Relaxed structures: WPt9Cu2

In WPt9Cu2, one Cu atom in 8 was replaced by Fe, Co or Ni. All runs used one cell of 48 atoms, in which the atoms and the lattice relaxed.

Fe substituting for Cu in WPt9Cu2 (P4/mmm), 1 in 8, spin-polarized, relaxed in r2SCAN:
{"group": "I4mm", "cell": {"a": 7.797, "c": 23.255}, "sites": [["Cu", "2a", 0, 0, 0.3315], ["Cu", "2a", 0, 0, 0.6687], ["Cu", "2a", 0, 0, 0.8311], ["Cu", "4b", 0, 0.5, 0.1688], ["Cu", "4b", 0, 0.5, 0.3312], ["Fe", "2a", 0, 0, 0.1727], ["Pt", "8c", 0.249, 0.249, 0.1668], ["Pt", "8c", 0.2497, 0.2497, 0.833], ["Pt", "8c", 0.2498, 0.2498, 0.0001], ["Pt", "8d", 0, 0.249, 0.0829], ["Pt", "8d", 0, 0.2497, 0.7498], ["Pt", "8d", 0, 0.2497, 0.4171], ["Pt", "8d", 0, 0.2501, 0.2502], ["Pt", "8d", 0, 0.2502, 0.917], ["Pt", "8d", 0, 0.2504, 0.5827], ["W", "2a", 0, 0, 0.5], ["W", "2a", 0, 0, 0.9996], ["W", "4b", 0, 0.5, 0.4992]]}

Fe substituting for Cu in WPt9Cu2 (P4/mmm), 1 in 8, spin-polarized, relaxed in PBEsol:
{"group": "I4mm", "cell": {"a": 7.754, "c": 23.137}, "sites": [["Cu", "2a", 0, 0, 0.3315], ["Cu", "2a", 0, 0, 0.6688], ["Cu", "2a", 0, 0, 0.8311], ["Cu", "4b", 0, 0.5, 0.1688], ["Cu", "4b", 0, 0.5, 0.3311], ["Fe", "2a", 0, 0, 0.1722], ["Pt", "8c", 0.2487, 0.2487, 0.167], ["Pt", "8c", 0.2498, 0.2498, 0.8328], ["Pt", "8c", 0.2498, 0.2498, 0.0001], ["Pt", "8d", 0, 0.249, 0.0832], ["Pt", "8d", 0, 0.2497, 0.2501], ["Pt", "8d", 0, 0.2497, 0.7498], ["Pt", "8d", 0, 0.2498, 0.4168], ["Pt", "8d", 0, 0.2502, 0.9168], ["Pt", "8d", 0, 0.2504, 0.5831], ["W", "2a", 0, 0, 0.5001], ["W", "2a", 0, 0, 0.9995], ["W", "4b", 0, 0.5, 0.4994]]}

Co substituting for Cu in WPt9Cu2 (P4/mmm), 1 in 8, spin-polarized, relaxed in r2SCAN:
{"group": "I4mm", "cell": {"a": 7.798, "c": 23.234}, "sites": [["Co", "2a", 0, 0, 0.1717], ["Cu", "2a", 0, 0, 0.3311], ["Cu", "2a", 0, 0, 0.6689], ["Cu", "2a", 0, 0, 0.8311], ["Cu", "4b", 0, 0.5, 0.1688], ["Cu", "4b", 0, 0.5, 0.3311], ["Pt", "8c", 0.2493, 0.2493, 0.1669], ["Pt", "8c", 0.2498, 0.2498, 0], ["Pt", "8c", 0.2498, 0.2498, 0.8329], ["Pt", "8d", 0, 0.2493, 0.0829], ["Pt", "8d", 0, 0.2496, 0.7499], ["Pt", "8d", 0, 0.2497, 0.4171], ["Pt", "8d", 0, 0.25, 0.2501], ["Pt", "8d", 0, 0.2502, 0.5828], ["Pt", "8d", 0, 0.2502, 0.917], ["W", "2a", 0, 0, 0.5], ["W", "2a", 0, 0, 0.9997], ["W", "4b", 0, 0.5, 0.4995]]}

Co substituting for Cu in WPt9Cu2 (P4/mmm), 1 in 8, spin-polarized, relaxed in PBEsol:
{"group": "I4mm", "cell": {"a": 7.754, "c": 23.113}, "sites": [["Co", "2a", 0, 0, 0.1726], ["Cu", "2a", 0, 0, 0.3313], ["Cu", "2a", 0, 0, 0.6689], ["Cu", "2a", 0, 0, 0.8313], ["Cu", "4b", 0, 0.5, 0.1687], ["Cu", "4b", 0, 0.5, 0.3307], ["Pt", "8c", 0.2483, 0.2483, 0.1671], ["Pt", "8c", 0.2498, 0.2498, 0.8328], ["Pt", "8c", 0.2499, 0.2499, 0.0001], ["Pt", "8d", 0, 0.2488, 0.0832], ["Pt", "8d", 0, 0.2493, 0.2498], ["Pt", "8d", 0, 0.2495, 0.7498], ["Pt", "8d", 0, 0.2498, 0.4168], ["Pt", "8d", 0, 0.2501, 0.5832], ["Pt", "8d", 0, 0.2502, 0.9167], ["W", "2a", 0, 0, 0.5], ["W", "2a", 0, 0, 0.9995], ["W", "4b", 0, 0.5, 0.4998]]}

Ni substituting for Cu in WPt9Cu2 (P4/mmm), 1 in 8, spin-polarized, relaxed in r2SCAN:
{"group": "I4mm", "cell": {"a": 7.795, "c": 23.234}, "sites": [["Cu", "2a", 0, 0, 0.3314], ["Cu", "2a", 0, 0, 0.6689], ["Cu", "2a", 0, 0, 0.8308], ["Cu", "4b", 0, 0.5, 0.1691], ["Cu", "4b", 0, 0.5, 0.3309], ["Ni", "2a", 0, 0, 0.1685], ["Pt", "8c", 0.2471, 0.2471, 0.1671], ["Pt", "8c", 0.2497, 0.2497, 0.8329], ["Pt", "8c", 0.2499, 0.2499, 0.5001], ["Pt", "8d", 0, 0.2496, 0.7495], ["Pt", "8d", 0, 0.2496, 0.5833], ["Pt", "8d", 0, 0.2499, 0.917], ["Pt", "8d", 0, 0.2501, 0.4171], ["Pt", "8d", 0, 0.2501, 0.2506], ["Pt", "8d", 0, 0.2504, 0.0827], ["W", "2a", 0, 0, 0.5001], ["W", "2a", 0, 0, 0.9996], ["W", "4b", 0, 0.5, 0.4999]]}

Ni substituting for Cu in WPt9Cu2 (P4/mmm), 1 in 8, spin-polarized, relaxed in PBEsol:
{"group": "I4mm", "cell": {"a": 7.754, "c": 23.093}, "sites": [["Cu", "2a", 0, 0, 0.3311], ["Cu", "2a", 0, 0, 0.669], ["Cu", "2a", 0, 0, 0.8311], ["Cu", "4b", 0, 0.5, 0.1689], ["Cu", "4b", 0, 0.5, 0.3307], ["Ni", "2a", 0, 0, 0.1701], ["Pt", "8c", 0.2485, 0.2485, 0.1672], ["Pt", "8c", 0.2498, 0.2498, 0.8328], ["Pt", "8c", 0.25, 0.25, 0.5001], ["Pt", "8d", 0, 0.2492, 0.2499], ["Pt", "8d", 0, 0.2493, 0.0833], ["Pt", "8d", 0, 0.2498, 0.7499], ["Pt", "8d", 0, 0.2499, 0.4168], ["Pt", "8d", 0, 0.25, 0.5833], ["Pt", "8d", 0, 0.25, 0.9167], ["W", "2a", 0, 0, 0.5], ["W", "2a", 0, 0, 0.9997], ["W", "4b", 0, 0.5, 0.0001]]}
